Relaxed structures: In4Ga2P3As3

In In4Ga2P3As3, one P atom in 9 (site 2 of 3) was replaced by O, Si or Se. All runs used one cell of 36 atoms, in which the atoms and the lattice relaxed.

O substituting for P (site 2 of 3) in In4Ga2P3As3 (P3m1), 1 in 9, relaxed in PBEsol (VASP):
{"group": "P31m", "cell": {"a": 7.11, "c": 20.113}, "sites": [["As", "3c", 0, 0.3296, 0.4916], ["As", "3c", 0, 0.3369, 0.0026], ["As", "3c", 0, 0.6654, 0.6729], ["Ga", "1a", 0, 0, 0.218], ["Ga", "1a", 0, 0, 0.7112], ["Ga", "2b", "1/3", "2/3", 0.2087], ["Ga", "2b", "1/3", "2/3", 0.7119], ["In", "3c", 0, 0.3043, 0.3612], ["In", "3c", 0, 0.3334, 0.8724], ["In", "3c", 0, 0.6656, 0.5423], ["In", "3c", 0, 0.6717, 0.0526], ["O", "1a", 0, 0, 0.3189], ["P", "1a", 0, 0, 0.8285], ["P", "2b", "1/3", "2/3", 0.3249], ["P", "2b", "1/3", "2/3", 0.8287], ["P", "3c", 0, 0.6702, 0.1792]]}

Si substituting for P (site 2 of 3) in In4Ga2P3As3 (P3m1), 1 in 9, spin-polarized, relaxed in PBEsol (VASP):
{"group": "P31m", "cell": {"a": 7.159, "c": 20.31}, "sites": [["As", "3c", 0, 0.3319, 0.9998], ["As", "3c", 0, 0.3364, 0.4959], ["As", "3c", 0, 0.6672, 0.675], ["Ga", "1a", 0, 0, 0.2078], ["Ga", "1a", 0, 0, 0.7127], ["Ga", "2b", "1/3", "2/3", 0.2083], ["Ga", "2b", "1/3", "2/3", 0.7123], ["In", "3c", 0, 0.3333, 0.8709], ["In", "3c", 0, 0.3334, 0.3659], ["In", "3c", 0, 0.665, 0.0495], ["In", "3c", 0, 0.6695, 0.5452], ["P", "1a", 0, 0, 0.8285], ["P", "2b", "1/3", "2/3", 0.3247], ["P", "2b", "1/3", "2/3", 0.8284], ["P", "3c", 0, 0.6651, 0.1742], ["Si", "1a", 0, 0, 0.3247]]}

Se substituting for P (site 2 of 3) in In4Ga2P3As3 (P3m1), 1 in 9, relaxed in PBEsol (VASP):
{"group": "P31m", "cell": {"a": 7.199, "c": 20.289}, "sites": [["As", "3c", 0, 0.3314, 0.4985], ["As", "3c", 0, 0.3323, 0.9996], ["As", "3c", 0, 0.6663, 0.6766], ["Ga", "1a", 0, 0, 0.1978], ["Ga", "1a", 0, 0, 0.712], ["Ga", "2b", "1/3", "2/3", 0.2047], ["Ga", "2b", "1/3", "2/3", 0.7124], ["In", "3c", 0, 0.333, 0.87], ["In", "3c", 0, 0.3514, 0.3705], ["In", "3c", 0, 0.6644, 0.5475], ["In", "3c", 0, 0.6653, 0.0474], ["P", "1a", 0, 0, 0.8283], ["P", "2b", "1/3", "2/3", 0.3222], ["P", "2b", "1/3", "2/3", 0.8287], ["P", "3c", 0, 0.6625, 0.1736], ["Se", "1a", 0, 0, 0.3241]]}
